Relaxed structures: La2ScAlO6

In La2ScAlO6, one Al atom in 4 was replaced by Zn or Cd. All runs used one cell of 40 atoms, in which the atoms and the lattice relaxed.

Zn substituting for Al in La2ScAlO6 (R-3), 1 in 4, spin-polarized, relaxed in PBEsol (Quantum ESPRESSO):
{"group": "R-3", "cell": {"a": 11.166, "c": 13.401}, "sites": [["Al", "9e", 0, 0.5, 0], ["La", "6c", 0, 0, 0.2426], ["La", "18f", 0.0064, 0.5043, 0.2495], ["O", "18f", 0.0013, 0.7164, 0.2591], ["O", "18f", 0.012, 0.221, 0.2477], ["O", "18f", 0.0377, 0.164, 0.915], ["O", "18f", 0.0613, 0.8854, 0.4158], ["Sc", "3b", 0, 0, 0.5], ["Sc", "9d", 0, 0.5, 0.5], ["Zn", "3a", 0, 0, 0]]}

Cd substituting for Al in La2ScAlO6 (R-3), 1 in 4, spin-polarized, relaxed in PBEsol (Quantum ESPRESSO):
{"group": "R-3", "cell": {"a": 11.218, "c": 13.577}, "sites": [["Al", "9e", 0, 0.5, 0], ["Cd", "3a", 0, 0, 0], ["La", "6c", 0, 0, 0.2406], ["La", "18f", 0.0148, 0.5119, 0.2506], ["O", "18f", 0.0081, 0.2876, 0.7313], ["O", "18f", 0.017, 0.2236, 0.243], ["O", "18f", 0.0263, 0.1667, 0.9073], ["O", "18f", 0.0732, 0.8966, 0.4168], ["Sc", "3b", 0, 0, 0.5], ["Sc", "9d", 0, 0.5, 0.5]]}
